Relaxed structures: CaIn3Bi2

Films of CaIn3Bi2 were cut with (001), (100) or (110) faces. Each has the bulk's composition, and bare surfaces. Indices refer to the conventional cell of the ordered crystal (C2/c). The in-plane lattice was held at the bulk's, and all atoms relaxed.

CaIn3Bi2 (C2/c), relaxed in r2SCAN:
{"group": "C2/c", "cell": {"a": 12.221, "b": 6.673, "c": 9.385, "beta": 112.98}, "sites": [["Bi", "8f", 0.163, 0.0062, 0.0839], ["Ca", "4e", 0, 0.2392, 0.75], ["In", "4e", 0, 0.2608, 0.25], ["In", "8f", 0.1552, 0.4938, 0.5753]]}

The (001) surface of CaIn3Bi2 (C2/c), 13.2 Å film, relaxed in r2SCAN:
18
Lattice="6.6758 0 0 -3.3379 6.1008 0 0 0 24.87" pbc="T T F"
Bi -0.112 0.411 6.581
In -0.773 5.316 6.883
Ca 1.756 3.52 7.888
In 5.003 2.54 8.109
In -3.106 5.999 9.535
Bi 3.549 0.061 9.781
Bi 0.075 2.776 10.823
In 3.335 2.952 10.969
Ca -1.586 5.405 12.435
In 1.822 5.405 12.435
In -0.003 1.757 13.901
Bi 3.413 1.933 14.047
Bi 0.211 4.648 15.089
In 3.57 4.811 15.335
In 1.665 2.169 16.761
Ca 5.094 1.189 16.982
In -0.773 5.494 17.987
Bi 3.226 4.298 18.289

The (001) surface of CaIn3Bi2 (C2/c), 13.2 Å film, relaxed in PBEsol:
18
Lattice="6.5483 0 0 -3.2741 5.869 0 0 0 24.87" pbc="T T F"
Bi 6.362 0.219 6.597
In -0.514 5.331 6.779
Ca 1.673 3.093 7.903
In 4.888 2.539 7.965
In -3.044 5.586 9.49
Bi 0.167 5.826 9.756
Bi 0.018 2.572 10.825
In 3.288 2.786 10.95
Ca -1.575 5.2 12.435
In 1.764 5.2 12.435
In 0.014 1.744 13.92
Bi 3.292 1.959 14.045
Bi 0.167 4.573 15.114
In 3.504 4.814 15.38
In 1.614 1.991 16.905
Ca 4.947 1.437 16.967
In -0.514 5.068 18.091
Bi 3.088 4.311 18.273

The (100) surface of CaIn3Bi2 (C2/c), 10.6 Å film, relaxed in r2SCAN:
24
Lattice="6.6758 0 0 0 9.3912 0 0 0 21.7531" pbc="T T F"
In 6.613 2.132 6.432
In 0.063 6.828 6.432
Bi 3.411 2.14 6.587
Bi 3.264 6.835 6.587
In 1.481 4.424 7.698
In 5.195 9.119 7.698
Ca 4.898 4.582 8.289
Ca 1.778 9.277 8.289
In 6.408 2.056 9.781
In 0.268 6.751 9.781
Bi 3.157 2.405 9.956
Bi 3.519 7.101 9.956
Bi 6.495 4.452 11.797
Bi 0.181 9.147 11.797
In 3.606 0.106 11.972
In 3.07 4.801 11.972
Ca 1.56 2.275 13.464
Ca 5.116 6.971 13.464
In 4.819 2.433 14.055
In 1.857 7.129 14.055
Bi 6.602 0.022 15.166
Bi 0.073 4.717 15.166
In 3.401 0.029 15.321
In 3.275 4.725 15.321

The (100) surface of CaIn3Bi2 (C2/c), 10.6 Å film, relaxed in PBEsol:
24
Lattice="6.5483 0 0 0 9.7011 0 0 0 21.7531" pbc="T T F"
Bi 3.296 2.246 6.736
In 0.003 2.294 6.651
Bi 3.252 7.096 6.736
In 6.545 7.145 6.651
In 1.463 4.695 7.848
In 5.086 9.546 7.848
Ca 4.801 4.724 8.411
Ca 1.747 9.575 8.411
In 6.304 2.167 9.855
In 0.245 7.018 9.855
Bi 3.098 2.452 9.969
Bi 3.451 7.303 9.969
Bi 6.372 4.631 11.784
Bi 0.176 9.482 11.784
In 3.519 0.066 11.898
In 3.029 4.916 11.898
Ca 1.527 2.359 13.342
Ca 5.021 7.21 13.342
In 4.737 2.388 13.905
In 1.812 7.239 13.905
Bi 0.022 4.838 15.017
Bi 6.526 9.688 15.017
In 3.277 4.789 15.102
In 3.271 9.64 15.102

The (110) surface of CaIn3Bi2 (C2/c), 11.2 Å film, relaxed in r2SCAN:
24
Lattice="6.9535 -0.1951 0 -3.4806 8.9206 0 0 0 22.4385" pbc="T T F"
Bi 0.1 4.845 5.948
Bi 5.176 0.679 6.316
In -0.401 7.533 6.995
In 1.092 0.778 7.19
Ca 3.011 6.585 7.284
In 4.961 3.454 7.774
In 1.833 3.495 8.035
Ca 3.582 0.896 9.53
In -1.768 6.293 9.782
In 0.043 0.24 9.937
Bi 1.46 6.612 10.115
Bi -0.316 3.239 10.316
Bi 3.642 2.948 12.122
Bi -1.614 8.496 12.323
In 3.284 5.947 12.502
In 5.094 -0.106 12.656
Ca -0.255 5.291 12.908
In 1.494 2.692 14.403
In 5.319 2.538 14.664
In 2.235 5.409 15.248
Ca -3.165 8.522 15.154
In 0.247 7.575 15.443
Bi -1.85 5.508 16.123
Bi 3.226 1.343 16.491

The (110) surface of CaIn3Bi2 (C2/c), 11.2 Å film, relaxed in PBEsol:
24
Lattice="6.7204 -0.011 0 -3.1248 9.0211 0 0 0 22.4385" pbc="T T F"
Bi 0.192 5.045 6.063
Bi 4.942 0.767 6.445
In 1.114 0.947 7.154
Ca 3.151 6.792 7.304
In -0.203 7.617 7.426
In 4.944 3.568 7.831
In 1.885 3.7 8.136
Ca 3.406 1.079 9.569
In 0.022 0.089 9.82
In -1.686 6.092 9.908
Bi 1.499 6.78 10.132
Bi -0.175 3.141 10.433
Bi 3.56 3.272 12.005
Bi -1.238 8.654 12.307
In 5.071 0.321 12.531
In 3.364 6.323 12.618
Ca -0.021 5.334 12.869
In 1.501 2.712 14.302
In 5.162 2.833 14.607
In 0.463 7.817 15.013
Ca -2.891 8.642 15.134
In 2.272 5.465 15.284
Bi -1.557 5.646 15.994
Bi 3.193 1.367 16.375
